Relaxed structures: SrBiO2Cl

One point defect at a time was put into SrBiO2Cl: O vacancy (3-fold site); Cl vacancy; Cl interstitial. The perfect cell has 30 atoms. Its lattice was held, and the atoms relaxed.

SrBiO2Cl (P21/m), relaxed in PBEsol:
{"group": "P2_1/m", "cell": {"a": 6.709, "b": 4.224, "c": 7.833, "beta": 105.26}, "sites": [["Bi", "2e", 0.1692, 0.75, 0.9122], ["Cl", "2e", 0.4326, 0.25, 0.6913], ["O", "2e", 0.0086, 0.25, 0.3481], ["O", "2e", 0.0372, 0.25, 0.9116], ["Sr", "2e", 0.1853, 0.75, 0.4245]]}

SrBiO2Cl (P21/m), relaxed in r2SCAN:
{"group": "P2_1/m", "cell": {"a": 6.798, "b": 4.245, "c": 7.885, "beta": 105.06}, "sites": [["Bi", "2e", 0.166, 0.75, 0.9128], ["Cl", "2e", 0.4312, 0.25, 0.6861], ["O", "2e", 0.0075, 0.25, 0.3446], ["O", "2e", 0.0382, 0.25, 0.9138], ["Sr", "2e", 0.185, 0.75, 0.4246]]}

A neutral O vacancy (3-fold site) in SrBiO2Cl (P21/m), 30-atom cell, relaxed in HSE06:
29
Lattice="6.8625 -4.2368 0.0642 -4.7271 0 -7.6594 6.8625 8.4735 0.0642" pbc="T T T"
Bi 0.893 1.238 -7.004
Bi 0.788 -3.103 -6.918
O 1.719 -1.092 -6.91
O 8.488 3.191 -6.854
Bi 0.775 5.446 -6.933
Cl 5.36 -1.053 -5.195
Cl 5.399 3.093 -5.183
Cl 5.321 7.386 -5.165
O 1.534 1.164 -5.036
O 1.533 5.218 -5.033
O 8.31 5.289 -4.903
Sr 2.492 -1.039 -4.389
Sr 2.607 3.168 -4.209
Sr 9.358 3.186 -4.22
Sr -0.362 1.064 -3.303
Sr 6.548 0.995 -3.182
Sr 6.512 5.288 -3.181
O 7.593 -1.119 -2.557
O 0.692 -1.045 -2.65
O 7.524 3.148 -2.544
Cl 3.672 -3.114 -2.393
Cl 3.702 1.02 -2.333
Cl 3.692 5.268 -2.333
Bi 1.254 -1.036 -0.672
O 7.228 -3.22 -0.612
Bi 8.161 -1.117 -0.565
O 7.343 0.941 -0.641
O 7.182 5.341 -0.607
Bi 7.958 3.158 -0.514

A neutral O vacancy (3-fold site) in SrBiO2Cl (P21/m), 30-atom cell, relaxed in PBEsol:
29
Lattice="6.7086 -4.2242 0.0433 -4.5983 0 -7.5863 6.7086 8.4485 0.0433" pbc="T T T"
O 1.633 -1.058 -6.862
Bi 0.813 1.156 -6.933
Bi 0.788 5.302 -6.903
O 8.344 3.166 -6.812
Bi 7.444 5.291 -6.828
Cl -1.453 -1.062 -5.223
Cl 5.265 -1.036 -5.196
Cl 5.313 3.109 -5.19
O 1.499 1.151 -4.965
O 1.52 5.195 -4.956
O 8.144 5.275 -4.873
Sr 2.446 -1.039 -4.363
Sr 9.167 3.166 -4.251
Sr 2.569 3.158 -4.194
Sr -0.357 1.074 -3.252
Sr 6.403 1.014 -3.179
Sr 6.38 5.284 -3.165
O 0.687 -1.022 -2.656
O 7.429 -1.092 -2.581
O 7.383 3.148 -2.575
Cl 3.562 -3.1 -2.348
Cl 3.599 1.029 -2.281
Cl 3.596 5.246 -2.281
Bi 1.289 -1.024 -0.666
O 7.144 0.974 -0.667
O 7.1 5.341 -0.665
O 7.062 -3.181 -0.645
Bi 7.997 -1.101 -0.577
Bi 7.842 3.161 -0.532

A neutral O vacancy (3-fold site) in SrBiO2Cl (P21/m), 30-atom cell, relaxed in r2SCAN:
29
Lattice="6.7975 -4.245 0.0616 -4.6795 0 -7.6571 6.7975 8.49 0.0616" pbc="T T T"
Bi 0.847 1.196 -7.002
Bi 0.753 -3.13 -6.922
O 1.675 -1.08 -6.916
O 8.415 3.195 -6.852
Bi 0.765 5.423 -6.946
Cl 5.324 -1.047 -5.187
Cl 5.377 3.113 -5.175
Cl 5.303 7.41 -5.166
O 1.507 1.156 -5.03
O 1.522 5.227 -5.028
O 8.234 5.301 -4.909
Sr 2.47 -1.042 -4.394
Sr 2.586 3.171 -4.23
Sr 9.275 3.189 -4.241
Sr -0.366 1.07 -3.286
Sr 6.487 1.004 -3.178
Sr 6.454 5.303 -3.171
O 7.529 -1.116 -2.563
O 0.692 -1.039 -2.65
O 7.466 3.159 -2.547
Cl 3.607 -3.117 -2.388
Cl 3.644 1.022 -2.334
Cl 3.634 5.275 -2.333
Bi 1.275 -1.033 -0.668
O 7.16 -3.214 -0.619
Bi 8.102 -1.117 -0.565
O 7.266 0.95 -0.65
O 7.147 5.363 -0.624
Bi 7.905 3.167 -0.507

A neutral Cl vacancy in SrBiO2Cl (P21/m), 30-atom cell, spin-polarized, relaxed in HSE06:
29
Lattice="6.8625 -4.2368 0.0642 -4.7271 0 -7.6594 6.8625 8.4735 0.0642" pbc="T T T"
O 1.684 -1.059 -6.944
Bi 0.801 1.091 -6.93
O 1.696 3.177 -6.932
Bi 0.809 5.271 -6.922
Bi 7.697 5.291 -6.88
O 1.689 7.414 -6.943
Cl -1.512 -1.066 -5.229
Cl 5.344 3.182 -5.159
O 1.436 1.06 -4.972
O 1.447 5.296 -4.965
O 8.314 5.296 -4.918
Sr 2.481 -1.062 -4.375
Sr 2.49 3.176 -4.334
Sr 9.365 3.182 -4.292
Sr -0.334 1.025 -3.215
Sr 6.527 1.097 -3.153
Sr 6.506 5.292 -3.178
O 0.702 -1.076 -2.614
O 7.503 -1.058 -2.578
O 7.571 3.193 -2.545
Cl 3.688 -3.126 -2.413
Cl 3.677 1.014 -2.409
Cl 3.655 5.29 -2.346
O 7.3 -3.184 -0.593
Bi 8.139 -1.044 -0.589
O 7.289 1.075 -0.598
Bi 8.17 3.18 -0.576
O 7.304 5.287 -0.577
Bi 8.158 7.397 -0.576

A neutral Cl vacancy in SrBiO2Cl (P21/m), 30-atom cell, spin-polarized, relaxed in PBEsol:
29
Lattice="6.7086 -4.2242 0.0433 -4.5983 0 -7.5863 6.7086 8.4485 0.0433" pbc="T T T"
O 1.671 -1.057 -6.874
Bi 0.757 1.085 -6.885
O 1.678 3.168 -6.862
Bi 0.763 5.256 -6.877
O 8.382 3.168 -6.829
Bi 7.502 5.276 -6.85
Cl -1.434 -1.064 -5.219
Cl 5.265 3.173 -5.169
O 1.405 1.057 -4.911
O 1.411 5.278 -4.904
O 8.141 5.281 -4.875
Sr 2.442 -1.056 -4.36
Sr 2.447 3.168 -4.323
Sr 9.173 3.169 -4.303
Sr -0.324 1.012 -3.173
Sr 6.369 5.276 -3.158
Sr 6.383 1.104 -3.13
O 0.711 -1.075 -2.627
O 7.33 -1.055 -2.623
O 7.424 3.186 -2.575
Cl 3.583 -3.12 -2.365
Cl 3.568 1.021 -2.359
Cl 3.555 5.268 -2.307
O 0.438 1.046 -0.679
Bi 1.324 -1.074 -0.638
Bi 8.008 -1.043 -0.622
O 7.139 1.075 -0.64
Bi 8.044 3.172 -0.593
O 7.154 5.272 -0.62

A neutral Cl vacancy in SrBiO2Cl (P21/m), 30-atom cell, spin-polarized, relaxed in r2SCAN:
29
Lattice="6.7975 -4.245 0.0616 -4.6795 0 -7.6571 6.7975 8.49 0.0616" pbc="T T T"
O 1.658 -1.061 -6.944
Bi 0.768 1.097 -6.934
O 1.684 3.185 -6.924
O 8.47 3.182 -6.875
Bi 0.779 5.28 -6.926
Bi 7.599 5.299 -6.886
Cl -1.467 -1.075 -5.223
Cl 5.323 3.195 -5.156
O 1.418 1.063 -4.971
O 1.425 5.304 -4.962
O 8.235 5.307 -4.919
Sr 2.467 -1.063 -4.394
Sr 2.473 3.183 -4.345
Sr 9.282 3.186 -4.309
Sr -0.331 1.022 -3.203
Sr 6.448 5.304 -3.165
Sr 6.462 1.103 -3.142
O 0.712 -1.078 -2.618
O 7.43 -1.06 -2.59
O 7.512 3.199 -2.549
Cl 3.628 -3.137 -2.411
Cl 3.613 1.023 -2.403
Cl 3.599 5.299 -2.349
O 0.438 1.052 -0.664
Bi 8.084 -1.047 -0.591
O 7.226 1.08 -0.607
Bi 8.124 3.187 -0.574
O 7.246 5.297 -0.587
Bi 8.111 7.411 -0.574

A neutral Cl interstitial in SrBiO2Cl (P21/m), 30-atom cell, spin-polarized, relaxed in HSE06:
31
Lattice="6.8625 -4.2368 0.0642 -4.7271 0 -7.6594 6.8625 8.4735 0.0642" pbc="T T T"
Bi 0.864 0.987 -6.951
O 1.695 3.082 -6.955
O 1.638 7.36 -6.991
O 1.698 -1.217 -6.929
Bi 0.802 5.175 -6.888
Bi 7.774 5.203 -6.847
Cl 5.237 5.984 -5.923
Cl -2.322 0.608 -5.644
Cl 5.452 -0.657 -5.206
Cl 5.397 2.838 -5.061
O 1.479 0.941 -4.992
O 1.559 5.215 -4.986
O 8.266 5.173 -4.877
Sr 2.59 -1.189 -4.358
Sr 2.562 3.067 -4.348
Sr 9.455 3.077 -4.292
Sr -0.378 1.026 -3.328
Sr 6.485 5.118 -3.2
Sr 6.592 0.991 -3.115
O 0.612 -1.17 -2.729
O 7.617 -1.148 -2.564
O 7.652 3.096 -2.516
Cl 3.662 0.934 -2.29
Cl 3.68 5.231 -2.339
Cl 10.55 5.26 -2.064
O 0.348 0.974 -0.789
Bi 8.107 7.308 -0.688
Bi 8.19 -1.179 -0.593
O 7.262 5.212 -0.606
O 7.378 0.935 -0.526
Bi 8.208 3.153 -0.546

A neutral Cl interstitial in SrBiO2Cl (P21/m), 30-atom cell, spin-polarized, relaxed in PBEsol:
31
Lattice="6.7086 -4.2242 0.0433 -4.5983 0 -7.5863 6.7086 8.4485 0.0433" pbc="T T T"
O 1.673 -1.151 -6.891
Bi 0.886 1.011 -6.896
O 1.746 3.117 -6.855
Bi 7.485 5.193 -6.871
O 1.646 7.32 -6.907
Bi 0.791 5.195 -6.829
Cl -2.046 0.472 -5.715
Cl 4.641 5.707 -5.675
Cl 5.347 -0.747 -5.182
Cl 5.358 2.69 -5.187
O 1.495 0.982 -4.918
O 1.48 5.21 -4.88
O 8.069 5.203 -4.887
Sr 2.519 -1.173 -4.356
Sr 2.583 3.124 -4.337
Sr 9.243 3.112 -4.332
Sr -0.323 1.052 -3.278
Sr 6.333 5.139 -3.199
Sr 6.459 0.982 -3.083
O 0.626 -1.135 -2.727
O 7.499 -1.134 -2.576
O 7.474 3.106 -2.566
Cl 3.59 0.951 -2.231
Cl 3.573 5.202 -2.198
Cl 10.279 5.255 -2.2
O 0.386 0.972 -0.754
O 7.095 5.217 -0.69
Bi 7.97 7.308 -0.677
Bi 8.074 -1.189 -0.589
O 7.285 0.981 -0.558
Bi 8.094 3.172 -0.593

A neutral Cl interstitial in SrBiO2Cl (P21/m), 30-atom cell, spin-polarized, relaxed in r2SCAN:
31
Lattice="6.7975 -4.245 0.0616 -4.6795 0 -7.6571 6.7975 8.49 0.0616" pbc="T T T"
Bi 0.855 0.997 -6.963
O 1.641 7.367 -6.974
O 1.667 -1.216 -6.937
O 1.706 3.095 -6.942
Bi 0.788 5.19 -6.881
Bi 7.648 5.203 -6.865
Cl 5.009 5.994 -5.781
Cl -2.329 0.669 -5.728
Cl 5.439 -0.669 -5.184
Cl 5.411 2.825 -5.095
O 1.473 0.944 -4.996
O 1.543 5.224 -4.968
O 8.161 5.189 -4.885
Sr 2.569 -1.199 -4.384
Sr 2.57 3.081 -4.366
Sr 9.383 3.088 -4.317
Sr -0.373 1.035 -3.342
Sr 6.41 5.126 -3.185
Sr 6.555 0.992 -3.093
O 0.613 -1.167 -2.74
O 7.568 -1.162 -2.57
O 7.598 3.107 -2.518
Cl 3.625 0.931 -2.302
Cl 3.607 5.209 -2.293
Cl 10.429 5.27 -2.107
O 0.342 0.964 -0.797
Bi 8.05 7.331 -0.689
Bi 8.139 -1.203 -0.59
O 7.212 5.23 -0.621
O 7.343 0.937 -0.525
Bi 8.177 3.166 -0.546
